Triclinic Cu3AgCd2Ge2Se4Te4 from first principles

This crystal was built from Ag2CdGeSe2Te2 (C2) by replacing 75% of the Ag by Cu in an ordered pattern.

HSE06: hybrid DFT (VASP), gave the structure
r2SCAN: meta-GGA DFT (VASP), relaxed for itself

Computing times, on virtual CPUs of a shared Intel Xeon server
Method | k-points | One run
HSE06 (VASP) | 2×2×2 | 8 min on 16 CPUs
r2SCAN (VASP) | 4×4×3 | 6.3 min on 16 CPUs
One run is the wall time to compute the 16-atom cell from scratch, at fixed geometry with those k-points, plus any analysis of its bands, orbitals and charges, which differs between methods. Semilocal runs correct the energies, forces and stresses of HSE06 (VASP) for a coarse k-mesh, and a single run's time leaves them out.

Spin-orbit coupling is left out of the properties listed below, though the crystal holds Te. The HSE06 k-mesh is coarse, which can put its gap about 0.1 eV off.

The crystal is triclinic (P1). Its primitive cell in POSCAR format:
Cu3AgCd2Ge2Se4Te4
1.0
-6.5569 -3.0377 0.0902
-3.9494 3.0089 -5.3503
2.5844 -6.0533 -5.4589
Ge Se Cu Ag Cd Te
2 4 3 1 2 4
Direct
0.7366 0.2637 0.2435
0.2407 0.7588 0.7341
0.3901 0.3622 0.2642
0.8886 0.8538 0.7447
0.8527 0.3893 0.0156
0.3804 0.8823 0.5144
0.767 0.7422 0.9851
0.2611 0.2302 0.4879
0.7398 0.7626 0.5119
0.2342 0.2647 0.0174
0.2534 0.749 0.2573
0.7559 0.2426 0.7528
0.3443 0.3863 0.7355
0.8389 0.8869 0.2466
0.3901 0.8728 0.9744
0.8891 0.3899 0.4774

At 0 K, the machine-learned potential PET-MAD-S 1.6+D3(BJ) finds no imaginary vibration at the zone centre. Its HSE06 energy of mixing from Ag2CdGeSe2Te2 and Cu2CdGeSe2Te2 in the C2 structure is +4 meV/atom.

Property | Method and value
Band gap (eV) | HSE06 gives 0.79, r2SCAN gives 0.14
Formation energy (eV/atom) | HSE06 gives −0.363, r2SCAN gives −0.304
Volume per atom (Å³) | HSE06 gives 26.81, r2SCAN gives 26.58

In HSE06 the valence edge is mainly Te p, Se p and Cu d.